Relaxed structures: Ag2CuSn

Hydrostatic pressure was applied to Ag2CuSn. The atoms and the lattice relaxed at each pressure.

Ag2CuSn (P3m1), unstable to distortion according to a learned potential, relaxed in PBE (VASP):
{"group": "P3m1", "cell": {"a": 3.094, "c": 9.031}, "sites": [["Ag", "1a", 0, 0, 0.2612], ["Ag", "1b", "1/3", "2/3", 0.5165], ["Cu", "1a", 0, 0, 0.7419], ["Sn", "1b", "1/3", "2/3", 0.9804]]}

Ag2CuSn (P3m1), unstable to distortion according to a learned potential, relaxed in vdW-DF-C09 (SIESTA):
{"group": "P3m1", "cell": {"a": 3.019, "c": 8.94}, "sites": [["Ag", "1a", 0, 0, 0.2624], ["Ag", "1b", "1/3", "2/3", 0.5152], ["Cu", "1a", 0, 0, 0.7401], ["Sn", "1b", "1/3", "2/3", 0.9823]]}

Ag2CuSn (P3m1), at 2.5 GPa, relaxed in PBE (VASP):
{"group": "P3m1", "cell": {"a": 3.06, "c": 8.953}, "sites": [["Ag", "1a", 0, 0, 0.2603], ["Ag", "1b", "1/3", "2/3", 0.5161], ["Cu", "1a", 0, 0, 0.7424], ["Sn", "1b", "1/3", "2/3", 0.9811]]}

Ag2CuSn (P3m1), at 2.5 GPa, relaxed in vdW-DF-C09 (SIESTA):
{"group": "P3m1", "cell": {"a": 2.992, "c": 8.887}, "sites": [["Ag", "1a", 0, 0, 0.2619], ["Ag", "1b", "1/3", "2/3", 0.5152], ["Cu", "1a", 0, 0, 0.7404], ["Sn", "1b", "1/3", "2/3", 0.9826]]}

Ag2CuSn (P3m1), at 5 GPa, relaxed in PBE (VASP):
{"group": "P3m1", "cell": {"a": 3.03, "c": 8.891}, "sites": [["Ag", "1a", 0, 0, 0.2597], ["Ag", "1b", "1/3", "2/3", 0.5158], ["Cu", "1a", 0, 0, 0.7428], ["Sn", "1b", "1/3", "2/3", 0.9817]]}

Ag2CuSn (P3m1), at 5 GPa, relaxed in vdW-DF-C09 (SIESTA):
{"group": "P3m1", "cell": {"a": 2.969, "c": 8.832}, "sites": [["Ag", "1a", 0, 0, 0.2613], ["Ag", "1b", "1/3", "2/3", 0.5151], ["Cu", "1a", 0, 0, 0.7408], ["Sn", "1b", "1/3", "2/3", 0.9829]]}

Ag2CuSn (P3m1), at 10 GPa, relaxed in PBE (VASP):
{"group": "P3m1", "cell": {"a": 2.981, "c": 8.789}, "sites": [["Ag", "1a", 0, 0, 0.2589], ["Ag", "1b", "1/3", "2/3", 0.5154], ["Cu", "1a", 0, 0, 0.7432], ["Sn", "1b", "1/3", "2/3", 0.9825]]}

Ag2CuSn (P3m1), at 10 GPa, relaxed in vdW-DF-C09 (SIESTA):
{"group": "P3m1", "cell": {"a": 2.929, "c": 8.75}, "sites": [["Ag", "1a", 0, 0, 0.2604], ["Ag", "1b", "1/3", "2/3", 0.5148], ["Cu", "1a", 0, 0, 0.7415], ["Sn", "1b", "1/3", "2/3", 0.9832]]}
